Relaxed structures: TiCrNb2C4

In TiCrNb2C4, every Ti atom was replaced by Zr, Hf or Ta. Each began in the structure of TiCrNb2C4, and the atoms and the lattice relaxed within its symmetry.

HfCrNb2C4 (C2/m), held on the lattice of TiCrNb2C4, spin-polarized, relaxed in PBEsol (VASP):
{"group": "C2/m", "cell": {"a": 10.008, "b": 3.09, "c": 5.309, "beta": 99.92}, "sites": [["C", "4i", 0.1195, 0, 0.8874], ["C", "4i", 0.1257, 0.5, 0.3629], ["Cr", "2b", 0, 0.5, 0], ["Hf", "2c", 0, 0, 0.5], ["Nb", "4i", 0.2487, 0.5, 0.7547]]}
